Relaxed structures: Hf2TaNbC4

One point defect at a time was put into Hf2TaNbC4: Nb vacancy; Ta-on-Nb antisite; C interstitial. The perfect cell has 32 atoms. Its lattice was held, and the atoms relaxed.

Hf2TaNbC4 (R-3m), relaxed in r2SCAN:
{"group": "R-3m", "cell": {"a": 3.213, "c": 31.59}, "sites": [["C", "6c", 0, 0, 0.126], ["C", "6c", 0, 0, 0.3732], ["Hf", "6c", 0, 0, 0.2497], ["Nb", "3b", 0, 0, 0.5], ["Ta", "3a", 0, 0, 0]]}

Hf2TaNbC4 (R-3m), relaxed in PBEsol:
{"group": "R-3m", "cell": {"a": 3.192, "c": 31.386}, "sites": [["C", "6c", 0, 0, 0.1261], ["C", "6c", 0, 0, 0.3733], ["Hf", "6c", 0, 0, 0.2497], ["Nb", "3b", 0, 0, 0.5], ["Ta", "3a", 0, 0, 0]]}

A neutral Nb vacancy in Hf2TaNbC4 (R-3m), 32-atom cell, relaxed in r2SCAN:
{"group": "R-3m", "cell": {"a": 6.426, "c": 31.59}, "sites": [["C", "6c", 0, 0, 0.1263], ["C", "6c", 0, 0, 0.3735], ["C", "18h", 0.0012, 0.5006, 0.1271], ["C", "18h", 0.0123, 0.5061, 0.375], ["Hf", "6c", 0, 0, 0.2498], ["Hf", "18h", 0.0048, 0.5024, 0.7476], ["Nb", "9e", 0, 0.5, 0], ["Ta", "3b", 0, 0, 0.5], ["Ta", "9d", 0, 0.5, 0.5]]}

A neutral Nb vacancy in Hf2TaNbC4 (R-3m), 32-atom cell, relaxed in PBEsol:
{"group": "R-3m", "cell": {"a": 6.385, "c": 31.386}, "sites": [["C", "6c", 0, 0, 0.1265], ["C", "6c", 0, 0, 0.3737], ["C", "18h", 0.0011, 0.5006, 0.6269], ["C", "18h", 0.0107, 0.5053, 0.8745], ["Hf", "6c", 0, 0, 0.2503], ["Hf", "18h", 0.0039, 0.502, 0.2478], ["Nb", "9d", 0, 0.5, 0.5], ["Ta", "3a", 0, 0, 0], ["Ta", "9e", 0, 0.5, 0]]}

A neutral Ta-on-Nb antisite in Hf2TaNbC4 (R-3m), 32-atom cell, relaxed in r2SCAN:
{"group": "R-3m", "cell": {"a": 6.426, "c": 31.59}, "sites": [["C", "6c", 0, 0, 0.1268], ["C", "6c", 0, 0, 0.374], ["C", "18h", 0.0002, 0.5001, 0.8733], ["C", "18h", 0.0019, 0.5009, 0.6262], ["Hf", "6c", 0, 0, 0.2503], ["Hf", "18h", 0.0003, 0.5001, 0.2502], ["Nb", "9e", 0, 0.5, 0], ["Ta", "3a", 0, 0, 0], ["Ta", "3b", 0, 0, 0.5], ["Ta", "9d", 0, 0.5, 0.5]]}

A neutral Ta-on-Nb antisite in Hf2TaNbC4 (R-3m), 32-atom cell, relaxed in PBEsol:
{"group": "R-3m", "cell": {"a": 6.385, "c": 31.386}, "sites": [["C", "6c", 0, 0, 0.1261], ["C", "6c", 0, 0, 0.3733], ["C", "18h", 0.0002, 0.5001, 0.3733], ["C", "18h", 0.0014, 0.5007, 0.1263], ["Hf", "6c", 0, 0, 0.2497], ["Hf", "18h", 0.0002, 0.5001, 0.7502], ["Nb", "9d", 0, 0.5, 0.5], ["Ta", "3a", 0, 0, 0], ["Ta", "3b", 0, 0, 0.5], ["Ta", "9e", 0, 0.5, 0]]}

A neutral C interstitial in Hf2TaNbC4 (R-3m), 32-atom cell, relaxed in r2SCAN:
33
Lattice="-3.2132 5.5654 0 -3.2132 -5.5654 0 0 3.7103 10.53" pbc="T T T"
Ta -4.798 -2.739 0.019
Ta -6.404 0.031 0.01
Ta -4.787 2.832 0.01
C -3.2 -3.662 1.268
C -4.814 -0.896 1.266
C -1.593 -0.879 1.276
C -3.189 1.919 1.266
Hf -3.205 -1.786 2.615
Hf -4.828 0.989 2.62
Hf -1.614 0.97 2.615
Hf -3.239 3.782 2.654
C -3.132 0.009 3.947
C -4.929 2.76 3.933
C -3.2 5.756 3.933
C -1.696 2.891 4.141
C -2.855 3.559 4.932
Nb -6.35 1.867 5.246
Nb -4.74 4.648 5.219
Nb -4.536 -0.758 5.354
Nb -3.169 1.609 5.354
C -3.066 3.681 6.421
C -3.126 -1.807 6.579
C -1.556 0.913 6.579
C -4.769 0.955 6.639
Hf -4.78 2.801 7.909
Hf -1.535 2.798 7.915
Hf -3.16 5.606 7.909
Hf -3.149 0.019 7.984
C -3.166 1.901 9.276
C -4.763 4.661 9.279
C -1.574 4.658 9.276
C -3.169 7.451 9.266
Ta -3.19 3.753 10.502

A neutral C interstitial in Hf2TaNbC4 (R-3m), 32-atom cell, relaxed in PBEsol:
33
Lattice="-3.1923 5.5293 0 -3.1923 -5.5293 0 0 3.6862 10.4621" pbc="T T T"
Ta -4.763 -2.724 0.014
Ta -6.359 0.032 0.01
Ta -4.755 2.811 0.01
C -3.173 -3.641 1.263
C -4.778 -0.89 1.26
C -1.581 -0.874 1.268
C -3.166 1.902 1.26
Hf -3.18 -1.784 2.603
Hf -4.784 0.975 2.608
Hf -1.593 0.964 2.603
Hf -3.213 3.754 2.621
C -3.112 0.009 3.918
C -4.877 2.743 3.923
C -3.169 5.701 3.923
C -1.69 2.875 4.115
C -2.855 3.547 4.88
Nb -6.312 1.857 5.23
Nb -4.733 4.632 5.192
Nb -4.513 -0.75 5.315
Nb -3.155 1.603 5.315
C -3.055 3.663 6.363
C -3.109 -1.798 6.535
C -1.545 0.91 6.535
C -4.742 0.951 6.596
Hf -3.132 0.021 7.926
Hf -4.748 2.786 7.86
Hf -1.529 2.782 7.861
Hf -3.142 5.567 7.86
C -3.146 1.887 9.215
C -4.733 4.632 9.219
C -1.563 4.629 9.215
C -3.148 7.403 9.205
Ta -3.166 3.727 10.441
